Zr6AlN (R-3)

The starting structure is a calculated one from the Alexandria database (agm003769606).

How was it computed?
VASP relaxed the cell in r2SCAN, with PBE PAW potentials (N, Al, Zr_sv), a 520 eV cutoff, Gaussian smearing of 0.1 eV. That geometry also served for N12 (VASP). A copy was also relaxed with PBEsol (GPAW) and the machine-learned potential PET-OMAD-S.

Computing times, on virtual CPUs of a shared Intel Xeon server
Method | k-points | One run
r2SCAN (VASP) | 7×7×7 | not given
r2SCAN (GPAW) | 7×7×7 | 8.8 min on 8 CPUs
PBEsol (GPAW) | 7×7×7 | 3.7 min on 6 CPUs
N12 (VASP) | 7×7×7 | not given
PET-OMAD-S | n/a | under 1 s on 1 CPU
One run is the wall time to compute the 8-atom cell from scratch, at fixed geometry with those k-points, plus any analysis of its bands, orbitals and charges, which differs between methods.

N12 is a nonseparable gradient functional of the Minnesota family, fitted to molecules and solids. The density of states is a broadened average over interpolated bands, and can be 20% or more from the value at the Fermi level itself.

Where are the atoms?
Trigonal, R-3 (No. 148, hexagonal axes), with a = 8.495 Å, c = 7.685 Å
N 3b (0, 0, 1/2)
Al 3a (0, 0, 0)
Zr 18f (0.1603, 0.4175, 0.006)

What does the calculation predict?
Property | r2SCAN | PBEsol | PET-OMAD-S | N12
Formation energy (eV/atom) | −0.610 | −0.594 | −0.601 | n/a
Volume per atom (Å³) | 20.01 | 19.29 | 19.29 | n/a
Bulk modulus (GPa) | n/a | n/a | 107 | n/a
Density of states at E_F (states/eV per atom) | 0.85 | 0.95 | n/a | 0.98
Highest phonon at Γ (cm⁻¹) | n/a | 540 | 524 | n/a

It has no band gap in r2SCAN, and the states at the Fermi level are mainly Zr d.

What is known of its stability?
At 0 K, PBEsol finds no imaginary vibration at the zone centre.